Computed properties of CoNiCuSn (P21/m)

The starting structure is that of Cu3Sn (Pmmn), with 1/3 of the Cu replaced by Co and 1/3 of the Cu replaced by Ni in one ordered arrangement.

We optimised the atoms and lattice with plane-wave PBE in VASP, keeping the symmetry. We then ran r2SCAN (VASP) on the result. For comparison we relaxed it with the machine-learned potential MACE-MPA-0.

Computing times, on virtual CPUs of a shared server
Method | k-points | One run
PBE (VASP) | 8×8×7 | 4.3 min on 8 CPUs
r2SCAN (VASP) | 8×8×7 | 7.4 min on 16 CPUs
MACE-MPA-0 | n/a | under 1 s on 1 CPU
One run is the wall time to compute the 8-atom cell from scratch, at fixed geometry with those k-points, plus any analysis of its bands, orbitals and charges, which differs between methods.

The density of states is a broadened average over interpolated bands, and can be 20% or more from the value at the Fermi level itself. The spins were started parallel, and another order may lie lower.

{"space_group": "P21/m (No. 11)", "abc_angstrom": [4.714, 4.276, 5.35], "angles": [90, 91.25, 90], "sites": [["Co", "2e", 0.1387, 0.75, 0.5045], ["Ni", "2e", 0.3184, 0.25, 0.7579], ["Cu", "2e", 0.1543, 0.75, 0.0024], ["Sn", "2e", 0.3514, 0.25, 0.2644]]}

Property | Method and value
Formation energy (eV/atom) | PBE gives 0.000, MACE-MPA-0 gives −0.010
Spin moment per atom (μB) | PBE gives 0.32, r2SCAN gives 0.44
Volume per atom (Å³) | PBE gives 13.48, MACE-MPA-0 gives 13.32
Bulk modulus (GPa) | MACE-MPA-0 gives 146
Density of states at E_F (states/eV per atom) | PBE gives 0.97, r2SCAN gives 0.59

It has no band gap in PBE, and the states at the Fermi level are mainly Co d and Ni d.

At 0 K, MACE-MPA-0 finds no imaginary vibration in a supercell of 64 atoms.